Monoclinic InTaTe4 from first principles

InTaTe4 was modelled from InTaO4 (P2/c) by replacing O by Te.

Our DFT code relaxed the cell in r2SCAN, with our DFT code's soft PAW datasets, plane waves to 500 eV, Gaussian smearing of 0.1 eV. A copy was also relaxed with the hybrid HSE06 (our DFT code) and PBEsol (our DFT code).

Computing times, on virtual CPUs of a shared AMD EPYC server
Method | k-points | One run
r2SCAN (our DFT code) | 5×4×5 | 91 s on 2 CPUs
r2SCAN (VASP) | 5×4×5 | not given
PBEsol (our DFT code) | 5×4×5 | 1.9 min on 1 CPU
MS-B86bl (VASP) | 5×4×5 | not given
r2SCAN+D3(BJ)-ATM (our DFT code) | 5×4×5 | 73 s on 1 CPU
HSE06 (our DFT code) | 5×4×5 | 77 s on 8 CPUs
One run is the wall time to compute the 12-atom cell from scratch, at fixed geometry with those k-points, plus any analysis of its bands, orbitals and charges, which differs between methods.

HSE06 tends to make a metal's bands too wide and its moments too large, so a GGA is often nearer to measurement. The density of states is a broadened average over interpolated bands, and can be 20% or more from the value at the Fermi level itself.

Formation energy (eV/atom): r2SCAN gives −0.248, HSE06 gives −0.229, PBEsol gives −0.135
Volume per atom (Å³): r2SCAN gives 31.53, HSE06 gives 31.43, PBEsol gives 30.03
Density of states within 0.4 eV of E_F (states/eV per atom): r2SCAN gives 0.38, HSE06 gives 0.25, PBEsol gives 0.50
Highest phonon at Γ (cm⁻¹): PBEsol gives 168

It has no band gap in r2SCAN, and the states at the Fermi level are mainly Te p and Ta d. It has none in HSE06 either. The hybrid HISS+SOC in our DFT code has no result, as it relaxes the crystal to another structure. The machine-learned potential SevenNet-l3i5 has no result, as it relaxes the crystal to another structure.

At 0 K, PBEsol finds it unstable, with imaginary vibration at the zone centre (down to 30i cm⁻¹).

data_InTaTe4
_symmetry_space_group_name_H-M 'P2/c'
_symmetry_Int_Tables_number 13
_cell_length_a 6.331
_cell_length_b 8.439
_cell_length_c 7.088
_cell_angle_alpha 90
_cell_angle_beta 92.61
_cell_angle_gamma 90
loop_
_atom_site_label
_atom_site_fract_x
_atom_site_fract_y
_atom_site_fract_z
Te1 0.2618 0.1182 0.0937
Te2 0.2541 0.5879 0.0585
In1 0 0.1646 0.75
Ta1 0.5 0.3552 0.25